Crystal record: Ca3Ni3In (Pnma)

The starting structure is that of Ca3Au3In (Pnma), with Au replaced by Ni.

Method
VASP relaxed the atoms and the lattice in PBE, with PBE PAW potentials (Ca_pv, Ni_pv, In_d), a 520 eV cutoff, Gaussian smearing of 0.1 eV and 2×7×3 k-points along the computed cell's own vectors. The spins are collinear and spin–orbit coupling is left out, so no moment has an orbital part. An atom's moment is the part within a sphere round it, so the atoms' moments needn't add up to the cell's.

Computing times, on virtual CPUs of a shared server
Method | k-points | Work | Runs | Total CPU time
PBE (VASP) | 2×7×3 | 1 cell of 28 atoms, relaxed | 5 | 16 h
A total includes any relaxation, mostly from another method's geometry, and further runs for band edges, spin states, other properties or references, whose cells and meshes can differ.

The PBE formation energy is against the pure elements, each relaxed by the same method, and has no fitted corrections. In a test on known compounds, such values lay typically 0.05 eV per atom from measured enthalpies, and over 0.18 in one case of ten. It doesn't show whether the crystal is stable against other compounds.

Results
Property | Method and value
Net spin moment of the 28-atom cell | PBE gives 0.00 μB
Formation energy | PBE gives −0.212 eV/atom
Volume | PBE gives 21.32 Å³ per atom

In PBE the state given has no atom with a moment of 0.1 μB or more, and no gap or one of under 0.1 eV. Its spins started with sizes of 1.5 μB on Ni. The crystal was first relaxed from a start with parallel spins, and two other patterns of signs were then tried at that geometry. Both ended with much the same moments as the first. An order that wasn't tried may lie lower. The relaxation kept the symmetry of the atoms and their starting spins. Any distortions of under 0.02 Å were then averaged out.

Structure
The crystal is orthorhombic (Pnma). Its 28-atom cell in extended XYZ format, in Å:
28
Lattice="16.275 0 0 0 4.0804 0 0 0 8.9912" pbc="T T T"
Ca 13.696 3.06 0.055
Ca 5.558 3.06 4.441
Ca 2.579 1.02 8.936
Ca 9.025 3.06 2.211
Ca 15.387 1.02 6.707
Ca 0.888 3.06 2.284
Ca 6.034 1.02 1.396
Ca 7.25 1.02 6.78
Ca 10.241 3.06 7.595
Ca 2.103 3.06 5.892
Ca 14.172 1.02 3.1
Ca 10.717 1.02 4.55
Ni 3.884 3.06 1.746
Ni 0.597 1.02 4.303
Ni 12.021 3.06 2.75
Ni 15.962 1.02 0.419
Ni 8.734 1.02 0.193
Ni 12.391 1.02 7.246
Ni 15.678 3.06 4.689
Ni 8.45 3.06 4.915
Ni 7.541 3.06 8.798
Ni 4.254 1.02 6.241
Ni 7.825 1.02 4.077
Ni 0.313 3.06 8.572
In 13.055 3.06 5.527
In 3.22 1.02 3.464
In 11.357 1.02 1.031
In 4.918 3.06 7.96

Spin moments in μB, in the same order of atoms:
PBE: 0.00 0.00 0.00 0.00 0.00 0.00 0.00 0.00 0.00 0.00 0.00 0.00 0.00 0.00 0.00 0.00 0.00 0.00 0.00 0.00 0.00 0.00 0.00 0.00 0.00 0.00 0.00 0.00